Tetragonal La2Cu2Ga from first principles

The starting structure is a calculated one from the Alexandria database (agm002147197).

Method
r2SCAN: meta-GGA DFT (our DFT code), gave the structure
HSE06: hybrid DFT (our DFT code), at the r2SCAN geometry
PBEsol: plane-wave DFT (our DFT code), relaxed for itself
SevenNet-l3i5: machine-learned potential, relaxed for itself

Computing times, on virtual CPUs of a shared AMD EPYC server
Method | k-points | One run
r2SCAN (our DFT code) | 4×4×8 | 61 s on 1 CPU
PBEsol (our DFT code) | 4×4×8 | 49 s on 1 CPU
r2SCAN+D4 (our DFT code) | 4×4×8 | 34 s on 1 CPU
HSE06 (our DFT code) | 4×4×8 | 55 s on 6 CPUs
SevenNet-l3i5 | n/a | under 1 s on 1 CPU
One run is the wall time to compute the 10-atom cell from scratch, at fixed geometry with those k-points, plus any analysis of its bands, orbitals and charges, which differs between methods.

HSE06 tends to make a metal's bands too wide and its moments too large, so a GGA is often nearer to measurement. The density of states is a broadened average over interpolated bands, and can be 20% or more from the value at the Fermi level itself.

Structure
The crystal is tetragonal (P4/mbm). Its primitive cell in extended XYZ format, in Å:
10
Lattice="7.6271 0 0 0 7.6271 0 0 0 3.9443" pbc="T T T"
Cu 2.947 6.76 1.972
Cu 4.68 0.867 1.972
Cu 0.867 2.947 1.972
Cu 6.76 4.68 1.972
Ga 0 0 1.972
Ga 3.814 3.814 1.972
La 1.435 5.249 0
La 6.192 2.379 0
La 2.379 1.435 0
La 5.249 6.192 0

Stability
At 0 K, PBEsol finds no imaginary vibration at the zone centre.

Properties
Property | r2SCAN | HSE06 | PBEsol | SevenNet-l3i5
Formation energy (eV/atom) | −0.317 | n/a | −0.284 | −0.317
Volume per atom (Å³) | 22.94 | n/a | 21.94 | 23.00
Bulk modulus (GPa) | n/a | n/a | 66 | 51
Density of states at E_F (states/eV per atom) | 0.63 | 0.51 | 0.73 | n/a
Shear modulus (GPa) | n/a | n/a | 20 | 9
Debye temperature from elasticity (K) | n/a | n/a | 202 | 135
Highest phonon at Γ (cm⁻¹) | n/a | n/a | 194 | 176

It has no band gap in r2SCAN. It has none in HSE06 either. r2SCAN in the program GPAW has no result, as it didn't converge within the allowed steps. PBEsol in the program GPAW has no result, as it didn't converge within the allowed steps.